Relaxed structures: Ti2CGe

The amount of Al in Ti2CGe was varied, by putting it in place of one Ge atom in cells of 32 and 16 atoms. In each cell the atoms and the lattice relaxed.

Al substituting for Ge in Ti2CGe (P63/mmc), 12.5% Al, relaxed in r2SCAN (VASP):
{"group": "P-6m2", "cell": {"a": 6.164, "c": 13.008}, "sites": [["Al", "1a", 0, 0, 0], ["C", "2i", "2/3", "1/3", 0.2518], ["C", "6n", 0.1671, 0.3342, 0.2515], ["Ge", "1d", "1/3", "2/3", 0.5], ["Ge", "3j", 0.5015, 0.0029, 0], ["Ge", "3k", 0.3325, 0.1663, 0.5], ["Ti", "2g", 0, 0, 0.3403], ["Ti", "2h", "1/3", "2/3", 0.1613], ["Ti", "6n", 0.0006, 0.5003, 0.3405], ["Ti", "6n", 0.3336, 0.1668, 0.1633]]}

Al substituting for Ge in Ti2CGe (P63/mmc), 12.5% Al, relaxed in PBE (Quantum ESPRESSO):
{"group": "P-6m2", "cell": {"a": 6.168, "c": 13.098}, "sites": [["Al", "1a", 0, 0, 0], ["C", "2i", "2/3", "1/3", 0.2516], ["C", "6n", 0.1671, 0.3341, 0.2513], ["Ge", "1d", "1/3", "2/3", 0.5], ["Ge", "3j", 0.5015, 0.003, 0], ["Ge", "3k", 0.3326, 0.1663, 0.5], ["Ti", "2g", 0, 0, 0.3393], ["Ti", "2h", "1/3", "2/3", 0.162], ["Ti", "6n", 0.0006, 0.5003, 0.3396], ["Ti", "6n", 0.3336, 0.1668, 0.1639]]}

Al substituting for Ge in Ti2CGe (P63/mmc), 12.5% Al, relaxed in PBEsol (VASP):
{"group": "P-6m2", "cell": {"a": 6.106, "c": 12.987}, "sites": [["Al", "1a", 0, 0, 0], ["C", "2i", "2/3", "1/3", 0.2517], ["C", "6n", 0.1671, 0.3341, 0.2513], ["Ge", "1d", "1/3", "2/3", 0.5], ["Ge", "3j", 0.5016, 0.0031, 0], ["Ge", "3k", 0.3326, 0.1663, 0.5], ["Ti", "2g", 0, 0, 0.3398], ["Ti", "2h", "1/3", "2/3", 0.1615], ["Ti", "6n", 0.0006, 0.5003, 0.3401], ["Ti", "6n", 0.3339, 0.167, 0.1635]]}

Al substituting for Ge in Ti2CGe (P63/mmc), 25% Al, relaxed in r2SCAN (VASP):
16
Lattice="3.0809 0 0 -1.5405 2.6681 0 0 0 26.2023" pbc="T T T"
Ti 0 1.779 1.015
Al 1.54 0.889 3.275
Ti 0 1.779 5.535
C 0 0 6.681
Ti 1.54 0.889 7.833
Ge 0 1.779 9.919
Ti 1.54 0.889 11.993
C 0 0 13.15
Ti 0 1.779 14.308
Ge 1.54 0.889 16.376
Ti 0 1.779 18.445
C 0 0 19.603
Ti 1.54 0.889 20.76
Ge 0 1.779 22.834
Ti 1.54 0.889 24.92
C 0 0 26.072

Al substituting for Ge in Ti2CGe (P63/mmc), 25% Al, relaxed in PBE (Quantum ESPRESSO):
16
Lattice="3.0838 0 0 -1.5419 2.6707 0 0 0 26.3582" pbc="T T T"
Ti 0 1.78 1.023
Al 1.542 0.89 3.295
Ti 0 1.78 5.566
C 0 0 6.707
Ti 1.542 0.89 7.859
Ge 0 1.78 9.97
Ti 1.542 0.89 12.068
C 0 0 13.224
Ti 0 1.78 14.381
Ge 1.542 0.89 16.474
Ti 0 1.78 18.567
C 0 0 19.724
Ti 1.542 0.89 20.88
Ge 0 1.78 22.978
Ti 1.542 0.89 25.089
C 0 0 26.24

Al substituting for Ge in Ti2CGe (P63/mmc), 25% Al, relaxed in PBEsol (VASP):
16
Lattice="3.0537 0 0 -1.5268 2.6446 0 0 0 26.1374" pbc="T T T"
Ti 0 1.763 1.013
Al 1.527 0.882 3.267
Ti 0 1.763 5.521
C 0 0 6.656
Ti 1.527 0.882 7.804
Ge 0 1.763 9.89
Ti 1.527 0.882 11.963
C 0 0 13.115
Ti 0 1.763 14.268
Ge 1.527 0.882 16.336
Ti 0 1.763 18.403
C 0 0 19.557
Ti 1.527 0.882 20.709
Ge 0 1.763 22.782
Ti 1.527 0.882 24.868
C 0 0 26.016
